Relaxed structures: BaPbZr2O6

A uniaxial stress strained BaPbZr2O6 along [010]. Positive strain is tensile. The atoms and the rest of the lattice relaxed, so that the only stress is the imposed one.

BaPbZr2O6 (Pmm2), -1% uniaxial strain along [010], relaxed in PBEsol (Quantum ESPRESSO):
{"group": "Pmm2", "cell": {"a": 4.173, "b": 8.242, "c": 4.217}, "sites": [["Ba", "1a", 0, 0, 0.9466], ["O", "1c", 0.5, 0, 0.4747], ["O", "1d", 0.5, 0.5, 0.5234], ["O", "2g", 0, 0.2565, 0.4932], ["O", "2h", 0.5, 0.24, 0.97], ["Pb", "1b", 0, 0.5, 0.8563], ["Zr", "2h", 0.5, 0.2506, 0.446]]}

BaPbZr2O6 (Pmm2), -0.5% uniaxial strain along [010], relaxed in PBEsol (Quantum ESPRESSO):
{"group": "Pmm2", "cell": {"a": 4.17, "b": 8.284, "c": 4.209}, "sites": [["Ba", "1a", 0, 0, 0.9476], ["O", "1c", 0.5, 0, 0.4733], ["O", "1d", 0.5, 0.5, 0.5213], ["O", "2g", 0, 0.2565, 0.4939], ["O", "2h", 0.5, 0.2397, 0.97], ["Pb", "1b", 0, 0.5, 0.8553], ["Zr", "2h", 0.5, 0.2504, 0.4472]]}

BaPbZr2O6 (Pmm2), +0.5% uniaxial strain along [010], relaxed in PBEsol (Quantum ESPRESSO):
{"group": "Pmm2", "cell": {"a": 4.163, "b": 8.367, "c": 4.195}, "sites": [["Ba", "1a", 0, 0, 0.9491], ["O", "1c", 0.5, 0, 0.4711], ["O", "1d", 0.5, 0.5, 0.5177], ["O", "2g", 0, 0.2567, 0.4951], ["O", "2h", 0.5, 0.2388, 0.9701], ["Pb", "1b", 0, 0.5, 0.853], ["Zr", "2h", 0.5, 0.2501, 0.4492]]}

BaPbZr2O6 (Pmm2), +1% uniaxial strain along [010], relaxed in PBEsol (Quantum ESPRESSO):
{"group": "Pmm2", "cell": {"a": 4.159, "b": 8.408, "c": 4.189}, "sites": [["Ba", "1a", 0, 0, 0.9497], ["O", "1c", 0.5, 0, 0.4703], ["O", "1d", 0.5, 0.5, 0.5163], ["O", "2g", 0, 0.2568, 0.4956], ["O", "2h", 0.5, 0.2383, 0.9701], ["Pb", "1b", 0, 0.5, 0.8517], ["Zr", "2h", 0.5, 0.2499, 0.45]]}

BaPbZr2O6 (Pmm2), +1% uniaxial strain along [010], other dimensions held, relaxed in PBEsol (Quantum ESPRESSO):
{"group": "Pmm2", "cell": {"a": 4.166, "b": 8.408, "c": 4.202}, "sites": [["Ba", "1a", 0, 0, 0.9489], ["O", "1c", 0.5, 0, 0.471], ["O", "1d", 0.5, 0.5, 0.5168], ["O", "2g", 0, 0.2567, 0.4959], ["O", "2h", 0.5, 0.2384, 0.9709], ["Pb", "1b", 0, 0.5, 0.8502], ["Zr", "2h", 0.5, 0.2498, 0.4496]]}
